MgPd5Zn2 (I4/mmm)

The starting structure is a calculated one from the Alexandria database (agm005844247).

Method
We optimised the atoms and lattice with plane-wave r2SCAN in our DFT code, keeping the symmetry. For comparison we relaxed it with PBEsol (our DFT code) and the machine-learned potential PET-OMAD-S.

Computing times, on virtual CPUs of a shared AMD EPYC server
Method | k-points | One run
r2SCAN (our DFT code) | 9×9×9 | 67 s on 1 CPU
r2SCAN (VASP) | 9×9×9 | not given
PBEsol (our DFT code) | 9×9×9 | 47 s on 1 CPU
r2SCAN+D3(BJ)+SOC (our DFT code) | 9×9×9 | 73 s on 2 CPUs
HSE06 (our DFT code) | 9×9×9 | 42 s on 16 CPUs
PET-OMAD-S | n/a | under 1 s on 1 CPU
One run is the wall time to compute the 8-atom cell from scratch, at fixed geometry with those k-points, plus any analysis of its bands, orbitals and charges, which differs between methods.

The density of states is a broadened average over interpolated bands, and can be 20% or more from the value at the Fermi level itself.

Structure
{"space_group": "I4/mmm (No. 139)", "abc_angstrom": [4.111, 4.111, 13.807], "angles": [90, 90, 90], "sites": [["Mg", "2a", 0, 0, 0], ["Zn", "4e", 0, 0, 0.2501], ["Pd", "2b", 0, 0, 0.5], ["Pd", "8g", 0, 0.5, 0.1357]]}

Properties
Property | r2SCAN | PBEsol | PET-OMAD-S
Formation energy (eV/atom) | −0.579 | −0.558 | −0.564
Volume per atom (Å³) | 14.59 | 14.33 | 14.34
Bulk modulus (GPa) | n/a | 157 | 146
Density of states at E_F (states/eV per atom) | 0.21 | 0.21 | n/a
Shear modulus (GPa) | n/a | 60 | 52
Debye temperature from elasticity (K) | n/a | 337 | 314
Highest phonon at Γ (cm⁻¹) | n/a | 267 | 260

It has no band gap in r2SCAN. It has none in HSE06 either.

Stability
At 0 K, PBEsol finds no imaginary vibration at the zone centre.